Computed properties of FeCo6NiPd (Cm)

FeCo6NiPd was modelled from FeCo6Pd2 (C2/m; itself made from Co2Pd by substitution) by replacing 50% of the Pd by Ni in an ordered pattern.

We optimised the atoms and lattice with plane-wave r2SCAN in VASP, keeping the symmetry. For comparison we relaxed it with PBEsol (VASP) and the machine-learned potential MACE-MPA-0.

Computing times, on virtual CPUs of a shared Intel Xeon server
Method | k-points | One run
r2SCAN (VASP) | 11×11×11 | not given
r2SCAN (GPAW) | 11×11×11 | 3.3 h on 8 CPUs
PBEsol (VASP) | 11×11×11 | not given
SCAN+rVV10 (VASP) | 11×11×11 | not given
MACE-MPA-0 | n/a | under 1 s on 1 CPU
One run is the wall time to compute the 9-atom cell from scratch, at fixed geometry with those k-points, plus any analysis of its bands, orbitals and charges, which differs between methods.

r2SCAN tends to overstate a metal's moments. The spins were started parallel, and another order may lie lower.

The crystal is monoclinic (Cm). Its primitive cell in JSON:
{"lattice_angstrom": [[0.0, -2.5476, 0.0], [-6.6042, 1.2738, 0.0201], [-2.2704, 1.2738, -6.0907]], "species": ["Fe", "Co", "Co", "Co", "Co", "Co", "Co", "Ni", "Pd"], "fractional": [[0.995, 0.9983, 0.9916], [0.1068, 0.6527, 0.561], [0.5577, 0.3386, 0.7767], [0.4396, 0.6543, 0.2248], [0.8931, 0.336, 0.4502], [0.777, 0.6695, 0.8845], [0.2251, 0.3482, 0.1021], [0.339, 0.0031, 0.6749], [0.6666, 0.9993, 0.334]]}

Property | r2SCAN | PBEsol | MACE-MPA-0
Formation energy (eV/atom) | 0.002 | 0.036 | 0.039
Spin moment per atom (μB) | 1.66 | 1.49 | n/a
Volume per atom (Å³) | 11.40 | 11.02 | 11.68
Bulk modulus (GPa) | n/a | n/a | 178

It has no band gap in r2SCAN, and the states at the Fermi level are mainly Co d.

At 0 K, MACE-MPA-0 finds no imaginary vibration in a supercell of 36 atoms. Its r2SCAN energy of mixing from FeCo6Pd2 and FeCo6Ni2 in the C2/m structure is +3 meV/atom.